Cubic MoNiCuAl from first principles

This crystal was built from TiNiCuAl (F-43m) by replacing Ti by Mo.

Method
We optimised the atoms and lattice with plane-wave r2SCAN in VASP, keeping the symmetry. We then ran AM05+SOC (VASP) and MS2 (GPAW) on the result. For comparison we relaxed it with PBEsol (VASP).

Computing times, on virtual CPUs of a shared Intel Xeon server
Method | k-points | One run
r2SCAN (VASP) | 11×11×11 | not given
PBEsol (VASP) | 11×11×11 | not given
AM05+SOC (VASP) | 11×11×11 | not given
MS2 (GPAW) | 11×11×11 | 9.5 min on 2 CPUs
HLE17 (VASP) | 11×11×11 | not given
One run is the wall time to compute the 4-atom cell from scratch, at fixed geometry with those k-points, plus any analysis of its bands, orbitals and charges, which differs between methods.

r2SCAN tends to overstate a metal's moments. The Fermi velocity is from interpolated bands, which at times puts it 10 to 20% too low. The density of states is a broadened average over interpolated bands, and can be 20% or more from the value at the Fermi level itself. Bulk MoNiCuAl was computed with parallel spins. At its relaxed geometry under PBEsol, the lower of two antiparallel starts ends within 15 meV per magnetic atom, so the true order is left open. That test may not hold for r2SCAN, which finds much larger moments.

Structure
The crystal is cubic (F-43m). Its primitive cell in POSCAR format:
MoNiCuAl
1.0
0 2.9649 2.9649
2.9649 0 2.9649
2.9649 2.9649 0
Al Mo Ni Cu
1 1 1 1
Direct
0.5 0.5 0.5
0 0 0
0.75 0.75 0.75
0.25 0.25 0.25

Stability
At 0 K, PBEsol finds no imaginary vibration at the zone centre.

Properties
Property | Method and value
Formation energy (eV/atom) | r2SCAN gives −0.038, PBEsol gives −0.022
Spin moment per atom (μB) | r2SCAN gives 0.39, PBEsol gives 0.19, AM05+SOC gives 0.15, MS2 gives 0.28
Volume per atom (Å³) | r2SCAN gives 13.03, PBEsol gives 12.84
Bulk modulus (GPa) | PBEsol gives 192
Density of states at E_F (states/eV per atom) | r2SCAN gives 0.65, PBEsol gives 1.16, AM05+SOC gives 1.26, MS2 gives 0.83
Shear modulus (GPa) | PBEsol gives 31
Highest phonon at Γ (cm⁻¹) | PBEsol gives 290
Mean Fermi velocity (10⁵ m/s) | r2SCAN gives 2.4, PBEsol gives 2.2, MS2 gives 2.5

It has no band gap in r2SCAN, and the states at the Fermi level are mainly Mo d and Ni d. The force field EAM disagrees on the bulk modulus, giving 115 GPa.